Relaxed structures: GaSe

A uniaxial stress strained a sheet of GaSe along a shortest lattice vector. Positive strain is tensile. The atoms and the rest of the lattice relaxed, so that the only stress is the imposed one.

A sheet of GaSe, -1% uniaxial strain along a shortest lattice vector, relaxed in PBE (VASP):
4
Lattice="3.7759 0 0 -1.888 3.3106 0 0 0 17.821" pbc="T T F"
Se 1.888 1.107 6.494
Ga 1.888 3.307 7.676
Ga 1.888 3.307 10.145
Se 1.888 1.107 11.327

A sheet of GaSe, -0.5% uniaxial strain along a shortest lattice vector, relaxed in PBE (VASP):
4
Lattice="3.795 0 0 -1.8975 3.3069 0 0 0 17.821" pbc="T T F"
Se 1.897 1.104 6.497
Ga 1.898 3.305 7.676
Ga 1.898 3.305 10.145
Se 1.897 1.104 11.324

A sheet of GaSe, +0.5% uniaxial strain along a shortest lattice vector, relaxed in PBE (VASP):
4
Lattice="3.8331 0 0 -1.9166 3.2993 0 0 0 17.821" pbc="T T F"
Se 1.917 1.098 6.503
Ga 0 0.002 7.675
Ga 0 0.002 10.145
Se 1.917 1.098 11.318

A sheet of GaSe, +1% uniaxial strain along a shortest lattice vector, relaxed in PBE (VASP):
4
Lattice="3.8522 0 0 -1.9261 3.2956 0 0 0 17.821" pbc="T T F"
Se 1.926 1.095 6.506
Ga 0 0.004 7.675
Ga 0 0.004 10.146
Se 1.926 1.095 11.315

A sheet of GaSe, +1% uniaxial strain along a shortest lattice vector, other dimensions held, relaxed in PBE (VASP):
4
Lattice="3.8522 0 0 -1.9261 3.3031 0 0 0 17.821" pbc="T T F"
Se 1.926 1.098 6.508
Ga 0 0.003 7.675
Ga 0 0.003 10.146
Se 1.926 1.098 11.313
